Be2HgZnTe4 (P3m1)

The starting structure is that of ZnTe (P6_3mc), with 1/2 of the Zn replaced by Be and 1/4 of the Zn replaced by Hg in one ordered arrangement.

Method
The geometry is from HSE06 (our DFT code, 420 eV cutoff) under symmetry constraints. Single-point runs followed with PBEsol+U (Quantum ESPRESSO; U = 6.5 eV on Zn 3d with atomic projectors). Values from r2SCAN (our DFT code) follow a separate relaxation.

Computing times, on virtual CPUs of a shared AMD EPYC server
Method | k-points | One run
HSE06 (our DFT code) | 8×8×2 | 51 s on 4 CPUs
HSE06 (VASP) | 4×4×1 | not given
r2SCAN (our DFT code) | 8×8×2 | 41 s on 1 CPU
PBEsol+U (Quantum ESPRESSO) | 8×8×2 | not given
r2SCAN+D4 (VASP) | 8×8×2 | not given
MGGAC (VASP) | 8×8×2 | not given
B3PW91 (VASP) | 4×4×1 | not given
One run is the wall time to compute the 8-atom cell from scratch, at fixed geometry with those k-points, plus any analysis of its bands, orbitals and charges, which differs between methods. Semilocal runs correct the energies, forces and stresses of HSE06 (VASP) for a coarse k-mesh, and a single run's time leaves them out.

Spin-orbit coupling is left out of the properties listed below, though the crystal holds Hg and Te.

Structure
Trigonal, P3m1 (No. 156), with a = 4.208 Å, c = 14.102 Å
Be 1c (2/3, 1/3, 0.2650), 1b (1/3, 2/3, 0.4933)
Zn 1c (2/3, 1/3, 0.7360)
Te 1b (1/3, 2/3, 0.2123), 1c (2/3, 1/3, 0.4389), 1b (1/3, 2/3, 0.6659), 1c (2/3, 1/3, 0.9223)
Hg 1b (1/3, 2/3, 0.0162)

Stability
At 0 K, PBEsol in our DFT code finds a vibration that is very soft or unstable.

Properties
Band gap (eV): HSE06 gives 1.53, r2SCAN gives 1.11, PBEsol+U gives 0.66
Formation energy (eV/atom): HSE06 gives −0.394, r2SCAN gives −0.350
Volume per atom (Å³): HSE06 gives 27.03, r2SCAN gives 27.12
Harmonic-mean electron mass (m_e): r2SCAN gives 0.145
Harmonic-mean hole mass (m_e): r2SCAN gives 0.30

In HSE06 the gap is direct; the valence edge is mainly Te p; the conduction edge is mainly Te s and Hg s. MGGAC in the program VASP disagrees on the harmonic-mean electron mass, giving 0.519 m_e. The machine-learned potential PET-OMat-S+D3(BJ) disagrees on the formation energy, giving −0.203 eV/atom.